Relaxed structures: TiTe3

Biaxial strain was applied to TiTe3 in the (110) plane. Positive strain is tensile. The atoms and the rest of the lattice relaxed, so that the only stress is the imposed one.

TiTe3 (P4/mmm), spin-polarized, relaxed in PBEsol (VASP):
{"group": "P4/mmm", "cell": {"a": 4.259, "c": 6.053}, "sites": [["Te", "1b", 0, 0, 0.5], ["Te", "1c", 0.5, 0.5, 0], ["Te", "1d", 0.5, 0.5, 0.5], ["Ti", "1a", 0, 0, 0]]}

TiTe3 (P4/mmm), -2% biaxial strain in the (110) plane, spin-polarized, relaxed in PBEsol (VASP):
{"group": "Cmmm", "cell": {"a": 5.903, "b": 6.085, "c": 5.932}, "sites": [["Te", "2b", 0, 0.5, 0], ["Te", "2c", 0, 0.5, 0.5], ["Te", "2d", 0, 0, 0.5], ["Ti", "2a", 0, 0, 0]]}

TiTe3 (P4/mmm), -2% biaxial strain in the (110) plane, spin-polarized, relaxed in r2SCAN (VASP):
{"group": "Cmmm", "cell": {"a": 5.996, "b": 6.176, "c": 6.045}, "sites": [["Te", "2b", 0, 0.5, 0], ["Te", "2c", 0, 0.5, 0.5], ["Te", "2d", 0, 0, 0.5], ["Ti", "2a", 0, 0, 0]]}

TiTe3 (P4/mmm), -2% biaxial strain in the (110) plane, spin-polarized, relaxed in SCAN+rVV10 (VASP):
{"group": "Cmmm", "cell": {"a": 5.952, "b": 6.129, "c": 5.971}, "sites": [["Te", "2b", 0, 0.5, 0], ["Te", "2c", 0, 0.5, 0.5], ["Te", "2d", 0, 0, 0.5], ["Ti", "2a", 0, 0, 0]]}

TiTe3 (P4/mmm), -1% biaxial strain in the (110) plane, spin-polarized, relaxed in PBEsol (VASP):
{"group": "Cmmm", "cell": {"a": 5.963, "b": 6.046, "c": 5.992}, "sites": [["Te", "2b", 0, 0.5, 0], ["Te", "2c", 0, 0.5, 0.5], ["Te", "2d", 0, 0, 0.5], ["Ti", "2a", 0, 0, 0]]}

TiTe3 (P4/mmm), -1% biaxial strain in the (110) plane, spin-polarized, relaxed in r2SCAN (VASP):
{"group": "Cmmm", "cell": {"a": 6.058, "b": 6.134, "c": 6.107}, "sites": [["Te", "2b", 0, 0.5, 0], ["Te", "2c", 0, 0.5, 0.5], ["Te", "2d", 0, 0, 0.5], ["Ti", "2a", 0, 0, 0]]}

TiTe3 (P4/mmm), -1% biaxial strain in the (110) plane, spin-polarized, relaxed in SCAN+rVV10 (VASP):
{"group": "Cmmm", "cell": {"a": 6.013, "b": 6.094, "c": 6.032}, "sites": [["Te", "2b", 0, 0.5, 0], ["Te", "2c", 0, 0.5, 0.5], ["Te", "2d", 0, 0, 0.5], ["Ti", "2a", 0, 0, 0]]}

TiTe3 (P4/mmm), +1% biaxial strain in the (110) plane, spin-polarized, relaxed in PBEsol (VASP):
{"group": "Cmmm", "cell": {"a": 6.01, "b": 6.083, "c": 6.113}, "sites": [["Te", "2b", 0, 0.5, 0], ["Te", "2c", 0, 0.5, 0.5], ["Te", "2d", 0, 0, 0.5], ["Ti", "2a", 0, 0, 0]]}

TiTe3 (P4/mmm), +1% biaxial strain in the (110) plane, spin-polarized, relaxed in r2SCAN (VASP):
{"group": "Cmmm", "cell": {"a": 6.106, "b": 6.18, "c": 6.23}, "sites": [["Te", "2b", 0, 0.5, 0], ["Te", "2c", 0, 0.5, 0.5], ["Te", "2d", 0, 0, 0.5], ["Ti", "2a", 0, 0, 0]]}

TiTe3 (P4/mmm), +2% biaxial strain in the (110) plane, spin-polarized, relaxed in PBEsol (VASP):
{"group": "Cmmm", "cell": {"a": 5.995, "b": 6.143, "c": 6.174}, "sites": [["Te", "2b", 0, 0.5, 0], ["Te", "2c", 0, 0.5, 0.5], ["Te", "2d", 0, 0, 0.5], ["Ti", "2a", 0, 0, 0]]}

TiTe3 (P4/mmm), +2% biaxial strain in the (110) plane, spin-polarized, relaxed in r2SCAN (VASP):
{"group": "Cmmm", "cell": {"a": 6.084, "b": 6.241, "c": 6.292}, "sites": [["Te", "2b", 0, 0.5, 0], ["Te", "2c", 0, 0.5, 0.5], ["Te", "2d", 0, 0, 0.5], ["Ti", "2a", 0, 0, 0]]}

TiTe3 (P4/mmm), +2% biaxial strain in the (110) plane, spin-polarized, relaxed in SCAN+rVV10 (VASP):
{"group": "Cmmm", "cell": {"a": 6.056, "b": 6.195, "c": 6.215}, "sites": [["Te", "2b", 0, 0.5, 0], ["Te", "2c", 0, 0.5, 0.5], ["Te", "2d", 0, 0, 0.5], ["Ti", "2a", 0, 0, 0]]}

TiTe3 (P4/mmm), +2% biaxial strain in the (110) plane, other dimensions held, spin-polarized, relaxed in PBEsol (VASP):
{"group": "Cmmm", "cell": {"a": 6.023, "b": 6.143, "c": 6.174}, "sites": [["Te", "2b", 0, 0.5, 0], ["Te", "2c", 0, 0.5, 0.5], ["Te", "2d", 0, 0, 0.5], ["Ti", "2a", 0, 0, 0]]}

TiTe3 (P4/mmm), +2% biaxial strain in the (110) plane, other dimensions held, spin-polarized, relaxed in r2SCAN (VASP):
{"group": "Cmmm", "cell": {"a": 6.119, "b": 6.241, "c": 6.292}, "sites": [["Te", "2b", 0, 0.5, 0], ["Te", "2c", 0, 0.5, 0.5], ["Te", "2d", 0, 0, 0.5], ["Ti", "2a", 0, 0, 0]]}

TiTe3 (P4/mmm), +2% biaxial strain in the (110) plane, other dimensions held, spin-polarized, relaxed in SCAN+rVV10 (VASP):
{"group": "Cmmm", "cell": {"a": 6.073, "b": 6.195, "c": 6.215}, "sites": [["Te", "2b", 0, 0.5, 0], ["Te", "2c", 0, 0.5, 0.5], ["Te", "2d", 0, 0, 0.5], ["Ti", "2a", 0, 0, 0]]}
